Relaxed structures: Pd6GeSi2

A uniaxial stress strained Pd6GeSi2 along [0001]. Positive strain is tensile. The atoms and the rest of the lattice relaxed, so that the only stress is the imposed one.

Pd6GeSi2 (P-6), -0.75% uniaxial strain along [0001], relaxed in PBE (VASP):
{"group": "P-6", "cell": {"a": 6.64, "c": 3.477}, "sites": [["Ge", "1a", 0, 0, 0], ["Pd", "3j", 0.4035, 0.0756, 0], ["Pd", "3k", 0.0749, 0.7139, 0.5], ["Si", "1c", "1/3", "2/3", 0], ["Si", "1f", "2/3", "1/3", 0.5]]}

Pd6GeSi2 (P-6), -1.5% uniaxial strain along [0001], relaxed in PBE (VASP):
{"group": "P-6", "cell": {"a": 6.661, "c": 3.451}, "sites": [["Ge", "1a", 0, 0, 0], ["Pd", "3j", 0.4029, 0.0753, 0], ["Pd", "3k", 0.0746, 0.7135, 0.5], ["Si", "1c", "1/3", "2/3", 0], ["Si", "1f", "2/3", "1/3", 0.5]]}

Pd6GeSi2 (P-6), -2.25% uniaxial strain along [0001], relaxed in PBE (VASP):
{"group": "P-6", "cell": {"a": 6.683, "c": 3.425}, "sites": [["Ge", "1a", 0, 0, 0], ["Pd", "3j", 0.4022, 0.075, 0], ["Pd", "3k", 0.0743, 0.7132, 0.5], ["Si", "1c", "1/3", "2/3", 0], ["Si", "1f", "2/3", "1/3", 0.5]]}

Pd6GeSi2 (P-6), -2.25% uniaxial strain along [0001], other dimensions held, relaxed in PBE (VASP):
{"group": "P-6", "cell": {"a": 6.621, "c": 3.425}, "sites": [["Ge", "1a", 0, 0, 0], ["Pd", "3j", 0.4031, 0.0741, 0], ["Pd", "3k", 0.0728, 0.7152, 0.5], ["Si", "1c", "1/3", "2/3", 0], ["Si", "1f", "2/3", "1/3", 0.5]]}
